Relaxed structures: Pt5PbSi

One point defect at a time was put into Pt5PbSi: Pt-on-Si antisite; Pt vacancy (11-fold site); Pb interstitial. The perfect cell has 28 atoms. Its lattice was held, and the atoms relaxed.

Pt5PbSi (P4/mmm), relaxed in r2SCAN:
{"group": "P4/mmm", "cell": {"a": 3.994, "c": 7.218}, "sites": [["Pb", "1c", 0.5, 0.5, 0], ["Pt", "1a", 0, 0, 0], ["Pt", "4i", 0, 0.5, 0.303], ["Si", "1b", 0, 0, 0.5]]}

Pt5PbSi (P4/mmm), relaxed in PBEsol:
{"group": "P4/mmm", "cell": {"a": 3.98, "c": 7.155}, "sites": [["Pb", "1c", 0.5, 0.5, 0], ["Pt", "1a", 0, 0, 0], ["Pt", "4i", 0, 0.5, 0.3015], ["Si", "1b", 0, 0, 0.5]]}

Pt5PbSi (P4/mmm), relaxed in r2SCAN+rVV10:
{"group": "P4/mmm", "cell": {"a": 3.981, "c": 7.179}, "sites": [["Pb", "1c", 0.5, 0.5, 0], ["Pt", "1a", 0, 0, 0], ["Pt", "4i", 0, 0.5, 0.3022], ["Si", "1b", 0, 0, 0.5]]}

A neutral Pt-on-Si antisite in Pt5PbSi (P4/mmm), 28-atom cell, relaxed in r2SCAN:
{"group": "I4/mmm", "cell": {"a": 7.988, "c": 14.437}, "sites": [["Pb", "8f", 0.25, 0.25, 0.25], ["Pt", "2a", 0, 0, 0], ["Pt", "4d", 0, 0.5, 0.25], ["Pt", "4e", 0, 0, 0.2521], ["Pt", "16n", 0, 0.248, 0.4024], ["Pt", "16n", 0, 0.26, 0.1066], ["Si", "2b", 0, 0, 0.5], ["Si", "4c", 0, 0.5, 0]]}

A neutral Pt-on-Si antisite in Pt5PbSi (P4/mmm), 28-atom cell, relaxed in PBEsol:
{"group": "I4/mmm", "cell": {"a": 7.96, "c": 14.309}, "sites": [["Pb", "8f", 0.25, 0.25, 0.25], ["Pt", "2a", 0, 0, 0], ["Pt", "4d", 0, 0.5, 0.25], ["Pt", "4e", 0, 0, 0.2516], ["Pt", "16n", 0, 0.2482, 0.4016], ["Pt", "16n", 0, 0.2593, 0.1069], ["Si", "2b", 0, 0, 0.5], ["Si", "4c", 0, 0.5, 0]]}

A neutral Pt-on-Si antisite in Pt5PbSi (P4/mmm), 28-atom cell, relaxed in r2SCAN+rVV10:
{"group": "I4/mmm", "cell": {"a": 7.961, "c": 14.359}, "sites": [["Pb", "8f", 0.25, 0.25, 0.25], ["Pt", "2a", 0, 0, 0], ["Pt", "4d", 0, 0.5, 0.25], ["Pt", "4e", 0, 0, 0.2518], ["Pt", "16n", 0, 0.2481, 0.402], ["Pt", "16n", 0, 0.2596, 0.1068], ["Si", "2b", 0, 0, 0.5], ["Si", "4c", 0, 0.5, 0]]}

A neutral Pt vacancy (11-fold site) in Pt5PbSi (P4/mmm), 28-atom cell, relaxed in r2SCAN:
27
Lattice="0 7.9884 0 -7.9884 0 0 3.9942 3.9942 7.2183" pbc="T T T"
Pb -6.124 1.997 0.126
Pb -1.864 1.997 0.126
Pt -3.994 1.997 2.199
Pt -6.037 3.985 2.187
Pt -1.951 3.985 2.187
Pt -3.994 5.991 2.199
Pt 0 5.991 2.184
Pt -6.037 7.997 2.187
Pt -1.951 7.997 2.187
Si -3.994 3.997 3.604
Si 0 4.011 3.595
Si -3.994 7.986 3.604
Si 0 7.972 3.595
Pt 0 9.986 4.893
Pt -1.994 3.989 5.027
Pt 1.994 3.989 5.027
Pt -3.994 5.991 5.044
Pt -1.994 7.994 5.027
Pt 1.994 7.994 5.027
Pt -3.994 9.986 4.999
Pt 0 5.991 5.06
Pt 0 4.089 7.21
Pt 0 7.894 7.21
Pt -3.994 8.08 7.201
Pb -1.913 9.986 7.205
Pb 1.913 9.986 7.205
Pt -3.994 11.891 7.201

A neutral Pt vacancy (11-fold site) in Pt5PbSi (P4/mmm), 28-atom cell, relaxed in PBEsol:
27
Lattice="0 7.9604 0 -7.9604 0 0 3.9802 3.9802 7.1545" pbc="T T T"
Pb -6.106 1.99 0.119
Pb -1.854 1.99 0.119
Pt -3.98 1.99 2.166
Pt -6.009 3.976 2.155
Pt -1.951 3.976 2.155
Pt -3.98 5.97 2.169
Pt 0 5.97 2.16
Pt -6.009 7.964 2.155
Pt -1.951 7.964 2.155
Si -3.98 3.982 3.572
Si 0 3.982 3.558
Si -3.98 7.959 3.572
Si 0 7.959 3.558
Pt 0 9.951 4.889
Pt -1.985 3.978 4.993
Pt 1.985 3.978 4.993
Pt -3.98 5.97 5.011
Pt 0 5.97 5.019
Pt -1.985 7.963 4.993
Pt 1.985 7.963 4.993
Pt -3.98 9.951 4.965
Pt 0 4.076 7.144
Pt 0 7.865 7.144
Pt -3.98 8.058 7.136
Pb -1.907 9.951 7.143
Pb 1.907 9.951 7.143
Pt -3.98 11.843 7.136

A neutral Pt vacancy (11-fold site) in Pt5PbSi (P4/mmm), 28-atom cell, relaxed in r2SCAN+rVV10:
27
Lattice="0 7.9612 0 -7.9612 0 0 3.9806 3.9806 7.1793" pbc="T T T"
Pb -6.097 1.99 0.119
Pb -1.864 1.99 0.119
Pt -3.981 1.99 2.178
Pt -6.016 3.968 2.169
Pt -1.945 3.968 2.169
Pt -3.981 5.971 2.179
Pt 0 5.971 2.169
Pt -6.016 7.974 2.169
Pt -1.945 7.974 2.169
Si -3.981 3.982 3.583
Si 0 3.987 3.572
Si -3.981 7.959 3.583
Si 0 7.955 3.572
Pt 0 9.951 4.886
Pt -1.987 3.977 5.006
Pt 1.987 3.977 5.006
Pt -3.981 5.971 5.02
Pt 0 5.971 5.035
Pt -1.987 7.965 5.006
Pt 1.987 7.965 5.006
Pt -3.981 9.951 4.98
Pt 0 4.065 7.17
Pt 0 7.877 7.17
Pt -3.981 8.044 7.164
Pb -1.915 9.951 7.169
Pb 1.915 9.951 7.169
Pt -3.981 11.859 7.164

A neutral Pb interstitial in Pt5PbSi (P4/mmm), 28-atom cell, relaxed in r2SCAN:
{"group": "Fmm2", "cell": {"a": 11.297, "b": 14.437, "c": 11.297}, "sites": [["Pb", "4a", 0, 0, 0.2846], ["Pb", "8b", 0.25, 0.25, 0.2572], ["Pb", "8c", 0, 0.2499, 0.514], ["Pt", "8b", 0.25, 0.25, 0.0197], ["Pt", "8c", 0, 0.2471, 0.7602], ["Pt", "16e", 0.1231, 0.0972, 0.8787], ["Pt", "16e", 0.1249, 0.0985, 0.6328], ["Pt", "16e", 0.1298, 0.0995, 0.1261], ["Pt", "16e", 0.1373, 0.1184, 0.3883], ["Si", "4a", 0, 0, 0.0088], ["Si", "4a", 0, 0, 0.7476], ["Si", "8d", 0.2379, 0, 0.5013]]}

A neutral Pb interstitial in Pt5PbSi (P4/mmm), 28-atom cell, relaxed in PBEsol:
{"group": "Fmm2", "cell": {"a": 11.258, "b": 14.309, "c": 11.258}, "sites": [["Pb", "4a", 0, 0, 0.2841], ["Pb", "8b", 0.25, 0.25, 0.257], ["Pb", "8c", 0, 0.2488, 0.0129], ["Pt", "8b", 0.25, 0.25, 0.0194], ["Pt", "8c", 0, 0.2473, 0.7584], ["Pt", "16e", 0.1237, 0.098, 0.879], ["Pt", "16e", 0.1246, 0.0991, 0.633], ["Pt", "16e", 0.1304, 0.0999, 0.1271], ["Pt", "16e", 0.1361, 0.1191, 0.3885], ["Si", "4a", 0, 0, 0.0091], ["Si", "4a", 0, 0, 0.7485], ["Si", "8d", 0.2375, 0, 0.5011]]}

A neutral Pb interstitial in Pt5PbSi (P4/mmm), 28-atom cell, relaxed in r2SCAN+rVV10:
{"group": "Fmm2", "cell": {"a": 11.259, "b": 14.359, "c": 11.259}, "sites": [["Pb", "4a", 0, 0, 0.2841], ["Pb", "8b", 0.25, 0.25, 0.2572], ["Pb", "8c", 0, 0.2495, 0.0135], ["Pt", "8b", 0.25, 0.25, 0.0193], ["Pt", "8c", 0, 0.2473, 0.7593], ["Pt", "16e", 0.1235, 0.0977, 0.8789], ["Pt", "16e", 0.1247, 0.0988, 0.6329], ["Pt", "16e", 0.1301, 0.0998, 0.1268], ["Pt", "16e", 0.1365, 0.1185, 0.3884], ["Si", "4a", 0, 0, 0.0088], ["Si", "4a", 0, 0, 0.7483], ["Si", "8d", 0.2379, 0, 0.5013]]}
